Crystal record: Nb2SnSSe5 (P3m1)

Nb2SnSSe5 was modelled from Hf2SnSSe5 (P3m1; itself made from HfSe2 by substitution) by replacing Hf by Nb.

How was it computed?
The geometry is from r2SCAN+D3(BJ) (our DFT code, 500 eV cutoff) under symmetry constraints. Values from the hybrid HSE06+D3(BJ) (our DFT code) and rVV10 (our DFT code) follow a separate relaxation.

Computing times, on virtual CPUs of a shared AMD EPYC server
Method | k-points | One run
r2SCAN+D3(BJ) (our DFT code) | 10×10×2 | 70 s on 1 CPU
rVV10 (our DFT code) | 10×10×2 | 51 s on 1 CPU
MS2 (GPAW) | 10×10×2 | not given
HSE06+D3(BJ) (our DFT code) | 10×10×2 | 97 s on 6 CPUs
One run is the wall time to compute the 9-atom cell from scratch, at fixed geometry with those k-points, plus any analysis of its bands, orbitals and charges, which differs between methods.

The formation energy's elemental references include the S8 molecule. HSE06+D3(BJ) (our DFT code): In tests on layered crystals, this functional made a layer's own lattice about 1% too small, and put the layers about 3% too close. HSE06+D3(BJ) tends to make a metal's bands too wide and its moments too large, so a GGA is often nearer to measurement. The density of states is a broadened average over interpolated bands, and can be 20% or more from the value at the Fermi level itself.

What does the calculation predict?
Property | r2SCAN+D3(BJ) | HSE06+D3(BJ) | rVV10
Formation energy (eV/atom) | −0.781 | −0.746 | −0.622
Volume per atom (Å³) | 22.92 | 21.12 | 23.71
Bulk modulus (GPa) | n/a | n/a | 40
Density of states at E_F (states/eV per atom) | 0.51 | 0.41 | 0.58
Shear modulus (GPa) | n/a | n/a | 23

It has no band gap in r2SCAN+D3(BJ), and the states at the Fermi level are mainly Nb d. It has none in HSE06+D3(BJ) either.

What is known of its stability?
At 0 K, r2SCAN+D3(BJ) finds no imaginary vibration at the zone centre.

Where are the atoms?
{"space_group": "P3m1 (No. 156)", "abc_angstrom": [3.592, 3.592, 18.453], "angles": [90, 90, 120], "sites": [["S", "1a", 0, 0, 0.5859], ["Se", "1a", 0, 0, 0.2472], ["Se", "1c", 0.6667, 0.3333, 0.0839], ["Se", "1c", 0.6667, 0.3333, 0.426], ["Se", "1a", 0, 0, 0.9107], ["Se", "1c", 0.6667, 0.3333, 0.7499], ["Sn", "1b", 0.3333, 0.6667, 0.3368], ["Nb", "1b", 0.3333, 0.6667, 0.9973], ["Nb", "1b", 0.3333, 0.6667, 0.6623]]}